Relaxed structures: InGa2P2As

In InGa2P2As, one P atom in 8 (next to 4 Ga) was replaced by N or S. All runs used one cell of 24 atoms, in which the atoms and the lattice relaxed.

InGa2P2As (P3m1), relaxed in PBEsol (Quantum ESPRESSO):
{"group": "P3m1", "cell": {"a": 4.002, "c": 9.81}, "sites": [["As", "1a", 0, 0, 0.2624], ["Ga", "1b", "1/3", "2/3", 0.6602], ["Ga", "1c", "2/3", "1/3", 0.3463], ["In", "1a", 0, 0, 0.9951], ["P", "1b", "1/3", "2/3", 0.8995], ["P", "1c", "2/3", "1/3", 0.5865]]}

InGa2P2As (P3m1), relaxed in LDA (VASP):
{"group": "P3m1", "cell": {"a": 3.97, "c": 9.735}, "sites": [["As", "1a", 0, 0, 0.2626], ["Ga", "1b", "1/3", "2/3", 0.66], ["Ga", "1c", "2/3", "1/3", 0.3462], ["In", "1a", 0, 0, 0.9955], ["P", "1b", "1/3", "2/3", 0.8993], ["P", "1c", "2/3", "1/3", 0.5863]]}

InGa2P2As (P3m1), relaxed in PBE+D4 (CP2K):
{"group": "P3m1", "cell": {"a": 4.014, "c": 9.848}, "sites": [["As", "1a", 0, 0, 0.7373], ["Ga", "1b", "1/3", "2/3", 0.3402], ["Ga", "1c", "2/3", "1/3", 0.6532], ["In", "1a", 0, 0, 0.0046], ["P", "1b", "1/3", "2/3", 0.1011], ["P", "1c", "2/3", "1/3", 0.4135]]}

N substituting for P (next to 4 Ga) in InGa2P2As (P3m1), 1 in 8, relaxed in PBEsol (Quantum ESPRESSO):
{"group": "P3m1", "cell": {"a": 7.895, "c": 9.684}, "sites": [["As", "1c", "2/3", "1/3", 0.7492], ["As", "3d", 0.1627, 0.3253, 0.7292], ["Ga", "1a", 0, 0, 0.6205], ["Ga", "1b", "1/3", "2/3", 0.342], ["Ga", "3d", 0.2964, 0.1482, 0.3493], ["Ga", "3d", 0.5006, 0.0012, 0.6538], ["In", "1c", "2/3", "1/3", 0.0237], ["In", "3d", 0.1653, 0.3307, 0.9979], ["N", "1a", 0, 0, 0.4146], ["P", "1b", "1/3", "2/3", 0.0963], ["P", "3d", 0.3235, 0.1618, 0.1081], ["P", "3d", 0.5007, 0.0014, 0.413]]}

N substituting for P (next to 4 Ga) in InGa2P2As (P3m1), 1 in 8, relaxed in LDA (VASP):
{"group": "P3m1", "cell": {"a": 7.829, "c": 9.607}, "sites": [["As", "1c", "2/3", "1/3", 0.749], ["As", "3d", 0.1627, 0.3254, 0.7289], ["Ga", "1a", 0, 0, 0.6208], ["Ga", "1b", "1/3", "2/3", 0.3419], ["Ga", "3d", 0.2958, 0.1479, 0.3499], ["Ga", "3d", 0.5006, 0.0013, 0.6537], ["In", "1c", "2/3", "1/3", 0.0233], ["In", "3d", 0.1652, 0.3305, 0.9974], ["N", "1a", 0, 0, 0.4149], ["P", "1b", "1/3", "2/3", 0.0963], ["P", "3d", 0.3235, 0.1617, 0.1086], ["P", "3d", 0.5008, 0.0015, 0.4129]]}

N substituting for P (next to 4 Ga) in InGa2P2As (P3m1), 1 in 8, relaxed in PBE+D4 (CP2K):
{"group": "P3m1", "cell": {"a": 7.923, "c": 9.724}, "sites": [["As", "1c", "2/3", "1/3", 0.7511], ["As", "3d", 0.1631, 0.3263, 0.7285], ["Ga", "1a", 0, 0, 0.6217], ["Ga", "1b", "1/3", "2/3", 0.3427], ["Ga", "3d", 0.2971, 0.1486, 0.3489], ["Ga", "3d", 0.5018, 0.0037, 0.6532], ["In", "1c", "2/3", "1/3", 0.026], ["In", "3d", 0.1657, 0.3315, 0.9972], ["N", "1a", 0, 0, 0.4149], ["P", "1b", "1/3", "2/3", 0.0974], ["P", "3d", 0.3226, 0.1613, 0.1082], ["P", "3d", 0.501, 0.002, 0.4128]]}

S substituting for P (next to 4 Ga) in InGa2P2As (P3m1), 1 in 8, spin-polarized, relaxed in PBEsol (Quantum ESPRESSO):
{"group": "P3m1", "cell": {"a": 8.057, "c": 9.791}, "sites": [["As", "1c", "2/3", "1/3", 0.7386], ["As", "3d", 0.1672, 0.3345, 0.7355], ["Ga", "1a", 0, 0, 0.6586], ["Ga", "1b", "1/3", "2/3", 0.3398], ["Ga", "3d", 0.3472, 0.1736, 0.3387], ["Ga", "3d", 0.5007, 0.0015, 0.6547], ["In", "1c", "2/3", "1/3", 0.0076], ["In", "3d", 0.1668, 0.3337, 0.0044], ["P", "1b", "1/3", "2/3", 0.0992], ["P", "3d", 0.0017, 0.5008, 0.4141], ["P", "3d", 0.3317, 0.1658, 0.1002], ["S", "1a", 0, 0, 0.413]]}

S substituting for P (next to 4 Ga) in InGa2P2As (P3m1), 1 in 8, spin-polarized, relaxed in LDA (VASP):
{"group": "P3m1", "cell": {"a": 7.997, "c": 9.714}, "sites": [["As", "1c", "2/3", "1/3", 0.7383], ["As", "3d", 0.1672, 0.3344, 0.7352], ["Ga", "1a", 0, 0, 0.6586], ["Ga", "1b", "1/3", "2/3", 0.3401], ["Ga", "3d", 0.347, 0.1735, 0.3389], ["Ga", "3d", 0.5007, 0.0015, 0.655], ["In", "1c", "2/3", "1/3", 0.0074], ["In", "3d", 0.1668, 0.3337, 0.0041], ["P", "1b", "1/3", "2/3", 0.0994], ["P", "3d", 0.0016, 0.5008, 0.4143], ["P", "3d", 0.3317, 0.1658, 0.1003], ["S", "1a", 0, 0, 0.413]]}

S substituting for P (next to 4 Ga) in InGa2P2As (P3m1), 1 in 8, spin-polarized, relaxed in PBE+D4 (CP2K):
{"group": "P3m1", "cell": {"a": 8.086, "c": 9.834}, "sites": [["As", "1c", "2/3", "1/3", 0.7381], ["As", "3d", 0.1675, 0.335, 0.735], ["Ga", "1a", 0, 0, 0.6595], ["Ga", "1b", "1/3", "2/3", 0.3398], ["Ga", "3d", 0.3461, 0.1731, 0.3399], ["Ga", "3d", 0.5009, 0.0019, 0.6535], ["In", "1c", "2/3", "1/3", 0.0075], ["In", "3d", 0.1668, 0.3336, 0.0042], ["P", "1b", "1/3", "2/3", 0.0995], ["P", "3d", 0.0016, 0.5008, 0.4137], ["P", "3d", 0.3316, 0.1658, 0.1011], ["S", "1a", 0, 0, 0.4137]]}
